Computed properties of Cs2NaTiOF5 (I4mm)

This crystal was derived from Cs2KTiOF5 (I4mm) by replacing K by Na.

How was it computed?
Structure relaxed by r2SCAN in our DFT code. Also run on that structure: the hybrid HSE06 (our DFT code). Relaxed separately: PBEsol (our DFT code) and the machine-learned potential SevenNet-0.

Computing times, on virtual CPUs of a shared AMD EPYC server
Method | k-points | One run
r2SCAN (our DFT code) | 5×5×5 | 42 s on 1 CPU
PBEsol (our DFT code) | 5×5×5 | 28 s on 1 CPU
SCAN+rVV10 (VASP) | 5×5×5 | not given
r2SCAN+D3(BJ) (our DFT code) | 5×5×5 | 2.1 min on 1 CPU
HSE06 (our DFT code) | 3×3×3 | 40 s on 1 CPU
DD-PBE0 (our DFT code) | 3×3×3 | 59 s on 1 CPU
SevenNet-0 | n/a | under 1 s on 1 CPU
One run is the wall time to compute the 10-atom cell from scratch, at fixed geometry with those k-points, plus any analysis of its bands, orbitals and charges, which differs between methods. One run of DD-PBE0 (our DFT code) leaves out the run for its permittivity.

Where are the atoms?
The crystal is tetragonal (I4mm). Its primitive cell in POSCAR format:
Cs2NaTiOF5
1.0
4.3554 -3.1019 -3.1019
4.3554 3.1019 3.1019
-4.3554 -3.1019 3.1019
O F Na Ti Cs
1 5 1 1 2
Direct
0.9604 0.9604 0
0.5199 0.5199 0
0.9645 0.9645 0.4433
0.9645 0.5212 0
0.5212 0.5212 0.5567
0.5212 0.9645 0
0.2482 0.2482 0
0.7658 0.7658 0
0.4988 0.9988 0.5
0.9988 0.4988 0.5

Na has 5 F at 2.37 to 2.44 and 1 O at 2.51 Å; Ti has 5 F at 1.95 to 2.14 and 1 O at 1.70 Å.

What is known of its stability?
At 0 K, r2SCAN finds no imaginary vibration at the zone centre.

What does the calculation predict?
Property | r2SCAN | HSE06 | PBEsol | SevenNet-0
Band gap (eV) | 4.45 | 5.94 | 4.04 | n/a
Formation energy (eV/atom) | −3.292 | n/a | −3.058 | −3.017
Volume per atom (Å³) | 16.76 | n/a | 16.55 | 17.57
Mean static permittivity | 7.6 | n/a | 8.5 | n/a
Bulk modulus (GPa) | n/a | n/a | 39 | 35
Long-wavelength refractive index | 1.57 | n/a | 1.61 | n/a

In r2SCAN the gap is direct; the valence edge is mainly O p; the conduction edge is mainly Ti d. The hybrid DD-PBE0 in our DFT code disagrees on the band gap, giving 8.43 eV.